Relaxed structures: HfCoNiSi2

In HfCoNiSi2, every Hf atom was replaced by Zr or Nb. Each began in the structure of HfCoNiSi2, and the atoms and the lattice relaxed within its symmetry.

NbCoNiSi2 (I-4m2), held on the lattice of HfCoNiSi2, spin-polarized, relaxed in PBEsol (VASP):
{"group": "I-4m2", "cell": {"a": 3.688, "c": 9.63}, "sites": [["Co", "2c", 0, 0.5, 0.25], ["Nb", "2a", 0, 0, 0], ["Ni", "2d", 0, 0.5, 0.75], ["Si", "4e", 0, 0, 0.3804]]}
